Relaxed structures: BaSnNb2O8

One point defect at a time was put into BaSnNb2O8: O vacancy (site 1 of 3); O vacancy (site 2 of 3); Nb vacancy. The perfect cell has 36 atoms. Its lattice was held, and the atoms relaxed.

BaSnNb2O8 (P-1), relaxed in HSE06:
{"group": "P-1", "cell": {"a": 5.482, "b": 5.482, "c": 7.726, "alpha": 89.27, "beta": 89.27, "gamma": 66.04}, "sites": [["Ba", "1a", 0, 0, 0], ["Nb", "2i", 0.3624, 0.3623, 0.2903], ["O", "2i", 0.2117, 0.7367, 0.3091], ["O", "2i", 0.2161, 0.2156, 0.4514], ["O", "2i", 0.2632, 0.7875, 0.6908], ["O", "2i", 0.2923, 0.2916, 0.0784], ["Sn", "1b", 0, 0, 0.5]]}

BaSnNb2O8 (started in P-1), relaxed in PBEsol:
{"group": "C2/m", "cell": {"a": 8.987, "b": 5.991, "c": 7.678, "beta": 91.72}, "sites": [["Ba", "2a", 0, 0, 0], ["Nb", "4i", 0.1312, 0.5, 0.2903], ["O", "4i", 0.2064, 0.5, 0.078], ["O", "4i", 0.2238, 0, 0.537], ["O", "8j", 0.0164, 0.2368, 0.3051], ["Sn", "2c", 0, 0, 0.5]]}

BaSnNb2O8 (started in P-1), relaxed in r2SCAN:
{"group": "C2/m", "cell": {"a": 8.955, "b": 5.998, "c": 7.74, "beta": 92.51}, "sites": [["Ba", "2a", 0, 0, 0], ["Nb", "4i", 0.1284, 0.5, 0.2907], ["O", "4i", 0.2002, 0.5, 0.0791], ["O", "4i", 0.2242, 0, 0.5374], ["O", "8j", 0.0142, 0.2365, 0.3075], ["Sn", "2c", 0, 0, 0.5]]}

A neutral O vacancy (site 1 of 3) in BaSnNb2O8 (P-1), 36-atom cell, relaxed in HSE06:
35
Lattice="-9.1845 0 -0.3944 4.1431 -2.9873 7.9099 -0.4492 5.9747 7.7127" pbc="T T T"
O -2.63 -0.031 0.539
O -9.048 1.462 1.915
Nb -3.277 -0.025 2.186
O -4.356 1.519 2.292
O -1.911 -0.035 3.394
Sn -4.834 2.975 3.651
Sn 0.092 -0.025 3.893
O -2.996 2.876 4.446
O -5.516 1.519 5.01
O -5.326 -1.467 5.074
Nb -6.491 -0.033 5.07
O -0.485 -1.53 5.342
O -0.502 1.447 5.407
Nb -1.535 2.977 5.547
O 1.947 -0.075 7.026
O -2.115 3.005 7.223
Ba -4.874 2.96 7.506
Ba -0.702 -0.135 7.724
Ba 4.133 -2.972 7.905
O -3.417 0.219 8.017
O -7.52 2.928 8.011
Nb -3.993 0.078 9.698
O -5.057 1.605 9.945
Nb 0.772 2.959 9.933
O -4.84 4.424 9.963
O -0.229 4.525 9.966
O -0.233 1.363 10.112
O -2.574 -0.008 10.838
Sn -5.306 3.029 11.391
O 1.919 3.133 11.354
O -3.383 3.04 11.94
O -1.124 1.342 13.048
O 3.558 1.61 13.235
Nb -2.053 2.981 13.189
O -2.735 3.143 14.826

A neutral O vacancy (site 1 of 3) in BaSnNb2O8 (P-1), 36-atom cell, relaxed in PBEsol:
35
Lattice="-8.981 0 -0.3172 3.9888 -2.9956 7.8203 -0.5016 5.9911 7.6617" pbc="T T T"
O -2.676 0.083 0.526
O -8.912 1.449 1.893
Nb -3.306 -0.012 2.192
O -4.439 1.499 2.327
O -1.951 -0.018 3.424
Sn -4.776 2.994 3.701
Sn 0.075 -0.019 3.845
O -2.863 2.899 4.318
O -5.131 -1.46 5.067
Nb -6.315 -0.035 5.092
O -5.322 1.517 5.124
O -0.43 -1.552 5.316
O -0.474 1.427 5.446
Nb -1.471 3.002 5.514
O -2.361 -2.769 7.025
O 1.957 -0.134 7.001
O -2.124 3.148 7.172
Ba -4.817 2.914 7.512
Ba -0.683 -0.225 7.665
O -7.459 2.909 8.013
O -3.292 0.296 8.063
Nb -4.013 0.072 9.693
O -4.88 4.414 9.847
O -5.136 1.576 9.873
Nb 0.604 2.955 9.856
O -0.39 4.534 9.855
O -0.415 1.35 10.02
O -2.746 -0.046 11.014
Sn -5.267 3.028 11.315
O 1.72 3.166 11.318
O -3.292 3.03 11.704
O -5.482 1.617 12.794
O -1.14 1.34 13.047
Nb -2.082 2.99 13.088
Ba 3.401 2.985 15.451

A neutral O vacancy (site 1 of 3) in BaSnNb2O8 (P-1), 36-atom cell, relaxed in r2SCAN:
35
Lattice="-8.9518 0 -0.2529 3.919 -2.9991 7.8459 -0.5569 5.9983 7.7194" pbc="T T T"
O -2.698 0.063 0.577
O -8.938 1.452 2.027
Nb -3.326 -0.016 2.247
O -4.451 1.504 2.386
O -1.982 -0.026 3.495
Sn -4.779 2.996 3.758
Sn 0.047 -0.019 3.883
O -2.855 2.914 4.318
O -5.16 -1.46 5.1
Nb -6.308 -0.008 5.196
O -5.296 1.537 5.193
O -0.444 -1.542 5.351
O -0.473 1.442 5.459
Nb -1.49 3.004 5.55
O 1.987 -0.126 7.066
O -2.164 3.099 7.205
Ba -4.898 2.955 7.605
Ba -0.714 -0.196 7.732
Ba 3.845 -2.951 7.811
O -7.6 2.907 8.098
O -3.38 0.214 8.161
Nb -4.087 0.06 9.805
Nb 0.476 2.96 9.903
O -5.179 1.588 9.984
O -4.966 4.425 9.977
O -0.487 4.56 9.954
O -0.542 1.357 10.099
O -2.819 -0.048 11.128
O 1.627 3.115 11.341
Sn -5.344 3.025 11.431
O -3.374 3.035 11.823
O -5.564 1.633 12.923
O -1.188 1.352 13.114
Nb -2.14 2.995 13.187
O -2.9 3.187 14.802

A neutral O vacancy (site 2 of 3) in BaSnNb2O8 (P-1), 36-atom cell, relaxed in HSE06:
35
Lattice="-9.1845 0 -0.3944 4.1431 -2.9873 7.9099 -0.4492 5.9747 7.7127" pbc="T T T"
O -2.841 0.128 0.486
O -9.021 1.389 2.009
Nb -3.541 0.047 2.116
O -4.542 1.638 2.193
O -2.193 0.029 3.335
Sn -4.842 3.012 3.691
Sn -0.251 0.001 3.879
O -2.869 3.02 4.096
O -7.546 -0.033 4.174
Nb -5.968 -0.034 5.046
O -5.058 -1.658 5.141
O -5.08 1.606 5.19
O -0.636 1.407 5.34
O -0.663 -1.393 5.354
Nb -1.598 3.013 5.399
O -2.305 3.168 7.022
Ba -5.024 3.098 7.513
Ba -0.384 0.011 7.702
Ba -0.549 5.831 7.702
O -7.789 2.887 8.008
O -2.984 -0.014 8.267
Nb -3.85 -0.02 9.81
O -4.911 1.539 9.843
O -4.946 4.392 9.863
Nb 0.689 2.961 10.027
O -0.394 1.437 10.133
O -0.318 4.548 10.151
O -2.672 -0.009 11.202
Sn -5.224 2.954 11.317
O 1.992 2.965 11.3
O -3.26 2.971 11.721
O -5.517 1.514 12.756
O -0.98 1.469 13.038
Nb -2.094 2.983 13.12
O -2.908 2.892 14.69

A neutral O vacancy (site 2 of 3) in BaSnNb2O8 (P-1), 36-atom cell, relaxed in PBEsol:
35
Lattice="-8.981 0 -0.3172 3.9888 -2.9956 7.8203 -0.5016 5.9911 7.6617" pbc="T T T"
O -2.836 0.144 0.542
O -8.911 1.377 2.017
Nb -3.582 0.044 2.173
O -4.56 1.665 2.179
O -2.262 0.025 3.439
Sn -0.279 0.003 3.849
O -2.766 3.024 4
O -7.313 -0.025 4.097
Nb -5.76 -0.029 5.013
O -4.905 -1.678 5.196
O -4.915 1.627 5.234
O -0.586 1.398 5.349
O -0.605 -1.392 5.355
Nb -1.55 3.017 5.37
O -2.287 3.227 6.99
Ba -4.978 3.106 7.494
Ba -0.642 5.808 7.645
Ba -0.408 -0.018 7.673
O -7.676 2.896 8.018
O -2.99 0.007 8.22
Nb -3.896 -0.024 9.756
O -4.966 1.537 9.776
O -5.013 4.377 9.795
O -0.54 1.441 10.022
Nb 0.546 2.972 9.953
O -0.47 4.563 10.048
O -2.78 -0.002 11.211
Sn -5.203 2.952 11.277
O 1.777 2.966 11.31
Sn -0.78 0.039 11.519
O -3.213 2.987 11.586
O -5.408 1.508 12.735
O -0.991 1.478 12.979
Nb -2.106 3 13.047
O -2.952 2.898 14.614

A neutral O vacancy (site 2 of 3) in BaSnNb2O8 (P-1), 36-atom cell, relaxed in r2SCAN:
35
Lattice="-8.9518 0 -0.2529 3.919 -2.9991 7.8459 -0.5569 5.9983 7.7194" pbc="T T T"
O -2.841 0.051 0.571
Nb -3.581 0.028 2.205
O -4.556 1.653 2.23
O 0.01 1.387 2.368
O -2.28 0.022 3.491
Sn -0.298 0.002 3.874
O -2.772 3.029 4.037
O -7.304 -0.019 4.13
Nb -5.786 -0.018 5.114
O -4.917 -1.673 5.264
O -4.927 1.644 5.28
O -0.605 -1.392 5.372
O -0.582 1.406 5.356
Nb -1.56 3.014 5.412
O -2.284 3.15 7.048
Ba -5.001 3.133 7.593
Ba -0.559 0.009 7.717
Ba -0.633 5.835 7.714
O -7.758 2.945 8.147
O -3.161 0.007 8.284
Nb -4.007 -0.015 9.86
O -5.063 1.552 9.921
O -5.1 4.391 9.95
Nb 0.448 2.98 10.025
O -0.629 1.438 10.099
O -0.573 4.566 10.139
O -2.844 -0.002 11.28
Sn -5.284 2.964 11.422
O 1.674 2.972 11.39
Sn -0.85 0.03 11.591
O -3.296 2.985 11.716
O -5.477 1.52 12.877
O -1.045 1.476 13.044
Nb -2.15 3.003 13.148
O -2.94 2.911 14.749

A neutral Nb vacancy in BaSnNb2O8 (P-1), 36-atom cell, spin-polarized, relaxed in HSE06:
35
Lattice="-9.1845 0 -0.3944 4.1431 -2.9873 7.9099 -0.4492 5.9747 7.7127" pbc="T T T"
O -2.638 0.169 0.573
O -8.915 1.299 2.034
Nb -3.477 0.087 2.139
O -4.509 1.638 2.223
O -2.196 0.102 3.445
O -7.126 -0.34 3.944
Sn -0.254 -0.004 3.899
Sn -4.841 2.913 3.866
O -2.776 3.109 4.11
O -6.83 -0.96 5.043
O -5.559 -1.44 5.081
O -0.376 1.508 5.241
O -0.561 -1.284 5.439
O -4.998 1.74 5.361
Nb -1.502 3.04 5.381
O -2.165 2.973 7.03
Ba -4.953 2.87 7.434
Ba -0.574 0.253 7.79
Ba -0.456 5.837 7.759
O -3.068 0.092 8.323
O 1.114 2.725 8.363
Nb -3.862 -0.018 9.906
O -4.893 4.435 9.9
O -4.949 1.516 9.98
Nb 0.564 2.892 10.046
O -0.393 4.523 10.205
O -0.488 1.389 10.279
O 1.96 2.954 11.2
O -2.682 0.03 11.252
Sn -5.303 3.032 11.306
O -3.454 3.211 12.037
O -5.604 1.685 12.841
O -1.024 1.616 13.075
Nb -2.082 3.11 13.257
O -2.806 3.048 14.873

A neutral Nb vacancy in BaSnNb2O8 (P-1), 36-atom cell, spin-polarized, relaxed in PBEsol:
35
Lattice="-8.981 0 -0.3172 3.9888 -2.9956 7.8203 -0.5016 5.9911 7.6617" pbc="T T T"
O -2.636 0.186 0.563
O -8.778 1.304 2.042
Nb -3.475 0.088 2.143
O -4.507 1.654 2.21
O -2.201 0.097 3.464
O -6.974 -0.268 3.924
Sn -0.225 -0.018 3.872
Sn -4.774 2.914 3.887
O -2.698 3.114 4.058
O -5.419 -1.388 5.108
O -6.699 -0.926 5.066
O -0.352 1.493 5.245
O -0.523 -1.311 5.428
O -4.874 1.668 5.35
Nb -1.442 3.051 5.364
O -2.125 3.014 7.024
Ba -4.849 2.817 7.44
Ba -0.615 0.232 7.74
Ba -0.552 5.843 7.713
O -3.094 0.177 8.279
O 1.097 2.661 8.322
O -4.947 4.437 9.812
Nb -3.915 0 9.861
O -5.039 1.518 9.917
Nb 0.44 2.887 9.975
O -0.504 4.537 10.065
O -0.643 1.393 10.202
O -2.795 0.048 11.273
Sn -5.282 3.049 11.264
O 1.731 2.972 11.259
O -3.373 3.202 11.853
O -5.488 1.697 12.824
O -1.061 1.561 13.078
Nb -2.097 3.1 13.183
O -2.907 3.109 14.773

A neutral Nb vacancy in BaSnNb2O8 (P-1), 36-atom cell, spin-polarized, relaxed in r2SCAN:
35
Lattice="-8.9518 0 -0.2529 3.919 -2.9991 7.8459 -0.5569 5.9983 7.7194" pbc="T T T"
O -2.696 0.195 0.594
O -8.779 1.301 2.139
Nb -3.518 0.08 2.185
O -4.552 1.642 2.282
O -2.231 0.094 3.497
Sn -0.262 -0.016 3.892
Sn -4.781 2.918 3.948
O -6.963 -0.282 3.992
O -2.71 3.11 4.1
O -6.667 -0.876 5.146
O -5.404 -1.397 5.177
O -0.372 1.484 5.268
O -0.525 -1.318 5.431
O -4.878 1.681 5.407
Nb -1.456 3.049 5.411
O -2.127 3.019 7.076
Ba -4.895 2.807 7.522
Ba -0.697 0.175 7.795
Ba -0.605 5.863 7.766
O -3.206 0.184 8.373
O 1.028 2.695 8.4
O -5.037 4.432 9.938
Nb -3.998 0.003 9.971
O -5.127 1.514 10.049
Nb 0.351 2.89 10.049
O -0.591 4.545 10.157
O -0.718 1.383 10.278
O -2.869 0.059 11.375
Sn -5.359 3.046 11.388
O 1.628 2.979 11.352
O -3.455 3.207 11.966
O -5.549 1.697 12.945
O -1.127 1.568 13.154
Nb -2.158 3.106 13.279
O -2.936 3.147 14.889
